Crystal record: Co9Ni3Zn2P7 (P-6)

The starting structure is that of Li2Co12P7 (P-6), with the Co on one of its sites replaced by Ni, and Li replaced by Zn.

VASP relaxed the atoms and the lattice in PBE, with PBE PAW potentials (P, Co, Ni_pv, Zn), a 520 eV cutoff, Gaussian smearing of 0.1 eV and 4×4×8 k-points along the computed cell's own vectors. The spins are collinear and spin–orbit coupling is left out, so no moment has an orbital part. An atom's moment is the part within a sphere round it, so the atoms' moments needn't add up to the cell's.

Computing times, on virtual CPUs of a shared server
Method | k-points | Work | Runs | Total CPU time
PBE (VASP) | 4×4×8 | 1 cell of 21 atoms, relaxed | 4 | 3.1 h
A total includes any relaxation, mostly from another method's geometry, and further runs for band edges, spin states, other properties or references, whose cells and meshes can differ.

The PBE formation energy is against the pure elements, each relaxed by the same method, and has no fitted corrections. In a test on known compounds, such values lay typically 0.05 eV per atom from measured enthalpies, and over 0.18 in one case of ten. It doesn't show whether the crystal is stable against other compounds.

Net spin moment of the 21-atom cell: PBE gives 0.00 μB
Formation energy: PBE gives −0.487 eV/atom
Volume: PBE gives 11.49 Å³ per atom

In PBE the state given has no atom with a moment of 0.1 μB or more, and no gap or one of under 0.1 eV. Its spins started with sizes of 2.5 μB on Co and 1.5 μB on Ni. The crystal was first relaxed from a start with parallel spins, and two other patterns of signs were then tried at that geometry. Both ended with much the same moments as the first. An order that wasn't tried may lie lower. The relaxation kept the symmetry of the atoms and their starting spins. Any distortions of under 0.02 Å were then averaged out.

The crystal is hexagonal (P-6). Its 21-atom cell in JSON:
{"lattice_angstrom": [[9.1252, 0.0, 0.0], [-4.5626, 7.9027, 0.0], [0.0, 0.0, 3.3451]], "species": ["P", "P", "P", "P", "P", "P", "P", "Co", "Co", "Co", "Co", "Co", "Co", "Co", "Co", "Co", "Ni", "Ni", "Ni", "Zn", "Zn"], "fractional": [[0.5539, 0.9318, 0.0], [0.3778, 0.4461, 0.0], [0.0682, 0.6222, 0.0], [0.9624, 0.2335, 0.5], [0.2711, 0.0376, 0.5], [0.7665, 0.7289, 0.5], [0.6667, 0.3333, 0.0], [0.2903, 0.8803, 0.0], [0.59, 0.7097, 0.0], [0.1197, 0.41, 0.0], [0.7899, 0.1856, 0.0], [0.3957, 0.2101, 0.0], [0.8144, 0.6043, 0.0], [0.5362, 0.0913, 0.5], [0.5551, 0.4638, 0.5], [0.9087, 0.4449, 0.5], [0.7487, 0.959, 0.5], [0.2103, 0.2513, 0.5], [0.041, 0.7897, 0.5], [0.0, 0.0, 0.0], [0.3333, 0.6667, 0.5]]}

Spin moments in μB, in the same order of atoms:
PBE: 0.00 0.00 0.00 0.00 0.00 0.00 0.00 0.00 0.00 0.00 0.00 0.00 0.00 0.00 0.00 0.00 0.00 0.00 0.00 0.00 0.00